Relaxed structures: Co3Pt2Pd2Ni

In Co3Pt2Pd2Ni, one Co atom in 12 (site 3 of 3) was replaced by Al or Cu. All runs used one cell of 32 atoms, in which the atoms and the lattice relaxed.

Al substituting for Co (site 3 of 3) in Co3Pt2Pd2Ni (P-4m2), 1 in 12, spin-polarized, relaxed in r2SCAN:
{"group": "I-4m2", "cell": {"a": 7.665, "c": 14.487}, "sites": [["Al", "2c", 0, 0.5, 0.25], ["Co", "2a", 0, 0, 0], ["Co", "2b", 0, 0, 0.5], ["Co", "2d", 0, 0.5, 0.75], ["Co", "4e", 0, 0, 0.2501], ["Co", "4f", 0, 0.5, 0.0016], ["Co", "8h", 0.2427, 0.2573, 0.75], ["Ni", "8g", 0.2492, 0.2492, 0], ["Pd", "8i", 0, 0.2498, 0.3738], ["Pd", "8i", 0, 0.2509, 0.8774], ["Pt", "8i", 0, 0.2492, 0.1275], ["Pt", "8i", 0, 0.2497, 0.6224]]}

Al substituting for Co (site 3 of 3) in Co3Pt2Pd2Ni (P-4m2), 1 in 12, spin-polarized, relaxed in PBEsol:
{"group": "I-4m2", "cell": {"a": 7.544, "c": 14.462}, "sites": [["Al", "2c", 0, 0.5, 0.25], ["Co", "2a", 0, 0, 0], ["Co", "2b", 0, 0, 0.5], ["Co", "2d", 0, 0.5, 0.75], ["Co", "4e", 0, 0, 0.25], ["Co", "4f", 0, 0.5, 0.0015], ["Co", "8h", 0.2412, 0.2588, 0.75], ["Ni", "8g", 0.2497, 0.2497, 0], ["Pd", "8i", 0, 0.2494, 0.3738], ["Pd", "8i", 0, 0.2502, 0.8763], ["Pt", "8i", 0, 0.2491, 0.1265], ["Pt", "8i", 0, 0.2497, 0.6236]]}

Cu substituting for Co (site 3 of 3) in Co3Pt2Pd2Ni (P-4m2), 1 in 12, spin-polarized, relaxed in r2SCAN:
{"group": "I-4m2", "cell": {"a": 7.641, "c": 14.526}, "sites": [["Co", "2a", 0, 0, 0], ["Co", "2b", 0, 0, 0.5], ["Co", "2d", 0, 0.5, 0.75], ["Co", "4e", 0, 0, 0.2505], ["Co", "4f", 0, 0.5, 0.0016], ["Co", "8h", 0.2451, 0.2549, 0.75], ["Cu", "2c", 0, 0.5, 0.25], ["Ni", "8g", 0.2485, 0.2485, 0], ["Pd", "8i", 0, 0.2502, 0.3753], ["Pd", "8i", 0, 0.252, 0.8768], ["Pt", "8i", 0, 0.2472, 0.1262], ["Pt", "8i", 0, 0.2491, 0.622]]}

Cu substituting for Co (site 3 of 3) in Co3Pt2Pd2Ni (P-4m2), 1 in 12, spin-polarized, relaxed in PBEsol:
{"group": "I-4m2", "cell": {"a": 7.521, "c": 14.49}, "sites": [["Co", "2a", 0, 0, 0], ["Co", "2b", 0, 0, 0.5], ["Co", "2d", 0, 0.5, 0.75], ["Co", "4e", 0, 0, 0.25], ["Co", "4f", 0, 0.5, 0.0012], ["Co", "8h", 0.2451, 0.2549, 0.75], ["Cu", "2c", 0, 0.5, 0.25], ["Ni", "8g", 0.2499, 0.2499, 0.5], ["Pd", "8i", 0, 0.2499, 0.3747], ["Pd", "8i", 0, 0.251, 0.8755], ["Pt", "8i", 0, 0.248, 0.125], ["Pt", "8i", 0, 0.2495, 0.6245]]}
